CeCo2GeSi (I4mm)

CeCo2GeSi was built from LaCo2GeSi (I4mm; itself made from LaCo2Ge2 by substitution) by replacing La by Ce.

Structure relaxed by PBE in the program VASP. Also run on that structure: SCAN (VASP). Relaxed separately: the machine-learned potential MACE-MPA-0.

Computing times, on virtual CPUs of a shared server
Method | k-points | One run
PBE (VASP) | 9×9×9 | 13 min on 6 CPUs
SCAN (VASP) | 9×9×9 | 14 min on 4 CPUs
MACE-MPA-0 | n/a | under 1 s on 1 CPU
One run is the wall time to compute the 5-atom cell from scratch, at fixed geometry with those k-points, plus any analysis of its bands, orbitals and charges, which differs between methods.

The density of states is a broadened average over interpolated bands, and can be 20% or more from the value at the Fermi level itself. PBE: The 4f electrons are frozen in the core as in Lu3+, so there are no 4f levels or moments; without U the 4f levels lie too near the Fermi level. SCAN: The 4f electrons are frozen in the core as in Lu3+, so there are no 4f levels or moments; without U the 4f levels lie too near the Fermi level. The spins were started parallel, and another order may lie lower.

data_CeCo2GeSi
_symmetry_space_group_name_H-M 'I4mm'
_symmetry_Int_Tables_number 107
_cell_length_a 4.027
_cell_length_b 4.027
_cell_length_c 9.799
_cell_angle_alpha 90
_cell_angle_beta 90
_cell_angle_gamma 90
loop_
_atom_site_label
_atom_site_fract_x
_atom_site_fract_y
_atom_site_fract_z
Si1 0 0 0.636
Co1 0 0.5 0.2448
Ge1 0 0 0.3715
Ce1 0 0 0.003

Formation energy (eV/atom): PBE gives −0.669, MACE-MPA-0 gives −0.669
Spin moment per atom (μB): PBE gives 0.07, SCAN gives 0.26
Volume per atom (Å³): PBE gives 15.89, MACE-MPA-0 gives 15.80
Bulk modulus (GPa): MACE-MPA-0 gives 120
Density of states at E_F (states/eV per atom): PBE gives 1.23, SCAN gives 0.92

It has no band gap in PBE, and the states at the Fermi level are mainly Ce f and Co d.

At 0 K, MACE-MPA-0 finds no imaginary vibration in a supercell of 40 atoms.